Relaxed structures: NiAl

The outermost plane of Al on both faces of a (110) film of NiAl was replaced by Si, Fe or Cu. The film has 12 atoms in its cell. They relaxed, at the in-plane lattice that an earlier step gave it.

A (110) film of NiAl, about 12 Å thick, relaxed in PBE (VASP):
12
Lattice="2.8929 0 0 0 4.0912 0 0 0 23.2291" pbc="T T F"
Al 1.446 0 6.419
Ni 0 2.046 6.599
Al 1.446 2.046 8.539
Ni 0 0 8.564
Al 1.446 0 10.599
Ni 0 2.046 10.578
Al 1.446 2.046 12.63
Ni 0 0 12.651
Al 1.446 0 14.69
Ni 0 2.046 14.666
Ni 0 0 16.63
Al 1.446 2.046 16.81

A (110) film of NiAl, about 12 Å thick, with Si for the outermost Al, relaxed in PBE (VASP):
12
Lattice="2.8929 0 0 0 4.0912 0 0 0 23.391" pbc="T T F"
Ni 0 2.046 6.634
Si 1.446 0 6.657
Ni 0 0 8.589
Al 1.446 2.046 8.637
Al 1.446 0 10.664
Ni 0 2.046 10.691
Ni 0 0 12.7
Al 1.446 2.046 12.727
Al 1.446 0 14.754
Ni 0 2.046 14.802
Si 1.446 2.046 16.734
Ni 0 0 16.757

A (110) film of NiAl, about 12 Å thick, with Fe for the outermost Al, spin-polarized, relaxed in PBE (VASP):
12
Lattice="2.8929 0 0 0 4.0912 0 0 0 23.391" pbc="T T F"
Fe 1.446 0 6.567
Ni 0 2.046 6.715
Ni 0 0 8.595
Al 1.446 2.046 8.644
Al 1.446 0 10.667
Ni 0 2.046 10.675
Ni 0 0 12.716
Al 1.446 2.046 12.724
Al 1.446 0 14.747
Ni 0 2.046 14.796
Ni 0 0 16.676
Fe 1.446 2.046 16.824

A (110) film of NiAl, about 12 Å thick, with Cu for the outermost Al, relaxed in PBE (VASP):
12
Lattice="2.8929 0 0 0 4.0912 0 0 0 23.391" pbc="T T F"
Cu 1.446 0 6.632
Ni 0 2.046 6.739
Al 1.446 2.046 8.619
Ni 0 0 8.671
Al 1.446 0 10.679
Ni 0 2.046 10.656
Ni 0 0 12.735
Al 1.446 2.046 12.712
Ni 0 2.046 14.72
Al 1.446 0 14.772
Ni 0 0 16.652
Cu 1.446 2.046 16.759
